Relaxed structures: CuSbSe2

Biaxial strain was applied to CuSbSe2 in the (010) plane. Positive strain is tensile. Indices refer to the conventional cell of the ordered crystal (Pnma). The atoms and the rest of the lattice relaxed, so that the only stress is the imposed one.

CuSbSe2 (Pnma), -1% biaxial strain in the (010) plane, relaxed in PBE (VASP):
{"group": "Pnma", "cell": {"a": 6.4, "b": 4.074, "c": 14.878}, "sites": [["Cu", "4c", 0.2497, 0.25, 0.1696], ["Sb", "4c", 0.2277, 0.25, 0.9426], ["Se", "4c", 0.1261, 0.75, 0.8247], ["Se", "4c", 0.1294, 0.25, 0.5963]]}

CuSbSe2 (Pnma), -2% biaxial strain in the (010) plane, relaxed in PBE (VASP):
{"group": "Pnma", "cell": {"a": 6.336, "b": 4.105, "c": 14.728}, "sites": [["Cu", "4c", 0.2475, 0.75, 0.669], ["Sb", "4c", 0.2244, 0.25, 0.9442], ["Se", "4c", 0.126, 0.75, 0.8257], ["Se", "4c", 0.1286, 0.25, 0.5967]]}

CuSbSe2 (Pnma), -3% biaxial strain in the (010) plane, relaxed in PBE (VASP):
{"group": "Pnma", "cell": {"a": 6.271, "b": 4.141, "c": 14.578}, "sites": [["Cu", "4c", 0.2455, 0.75, 0.6683], ["Sb", "4c", 0.2218, 0.25, 0.9457], ["Se", "4c", 0.127, 0.75, 0.8266], ["Se", "4c", 0.1285, 0.25, 0.5971]]}

CuSbSe2 (Pnma), -3% biaxial strain in the (010) plane, other dimensions held, relaxed in PBE (VASP):
{"group": "Pnma", "cell": {"a": 6.271, "b": 4.046, "c": 14.578}, "sites": [["Cu", "4c", 0.2449, 0.75, 0.6694], ["Sb", "4c", 0.2178, 0.25, 0.9472], ["Se", "4c", 0.1246, 0.25, 0.5961], ["Se", "4c", 0.1248, 0.75, 0.8261]]}
